Orthorhombic Pb2HfTiO6 from first principles

Pb2HfTiO6 was built from Pb2ZrTiO6 (Amm2; itself made from PbTiO3 by substitution) by replacing Zr by Hf.

We optimised the atoms and lattice with plane-wave PBEsol, keeping the symmetry. We then ran the hybrid HSE06 on the result. For comparison we relaxed it with the machine-learned potential MACE-MPA-0.

Computing times, on virtual CPUs of a shared Intel Xeon (Granite Rapids) server
Method | k-points | One run
PBEsol | 6×5×5 | 2.1 min on 1 CPU
r2SCAN | 6×5×5 | 80 s on 1 CPU
HSE06 | 4×3×3 | 4.8 min on 1 CPU
MACE-MPA-0 | n/a | under 1 s on 1 CPU
One run is the wall time to compute the 10-atom cell from scratch, at fixed geometry with those k-points, plus any analysis of its bands, orbitals and charges, which differs between methods.

The HSE06 k-mesh misses a band edge, which was reached by a step of 0.26 eV along the PBEsol bands. Spin-orbit coupling is left out of the properties listed below, though the crystal holds Pb.

data_Pb2HfTiO6
_symmetry_space_group_name_H-M 'Amm2'
_symmetry_Int_Tables_number 38
_cell_length_a 4.017
_cell_length_b 7.986
_cell_length_c 8.303
_cell_angle_alpha 90
_cell_angle_beta 90
_cell_angle_gamma 90
loop_
_atom_site_label
_atom_site_fract_x
_atom_site_fract_y
_atom_site_fract_z
O1 0 0 0.9982
O2 0.5 0.241 0.0017
O3 0.5 0 0.7473
O4 0 0 0.5101
O5 0.5 0 0.2358
Ti1 0.5 0 0.9613
Hf1 0.5 0 0.4739
Pb1 0 0.2322 0.1899

Hf has 6 O at 1.98 to 2.27 Å; Ti has 6 O at 1.78 to 2.28 Å; Pb has 8 O at 2.44 to 2.97 Å.

At 0 K, PBEsol finds it unstable, with imaginary vibration at the zone centre (down to 61i cm⁻¹).

Property | Method and value
Band gap (eV) | PBEsol gives 2.24, HSE06 gives 3.56
Formation energy (eV/atom) | PBEsol gives −2.464, MACE-MPA-0 gives −2.586
Volume per atom (Å³) | PBEsol gives 13.32, MACE-MPA-0 gives 13.95
Harmonic-mean hole mass (m_e) | PBEsol gives 0.55
Highest TO phonon at Γ (cm⁻¹) | PBEsol gives 789, MACE-MPA-0 gives 761

In PBEsol the valence edge is mainly O p and Pb s.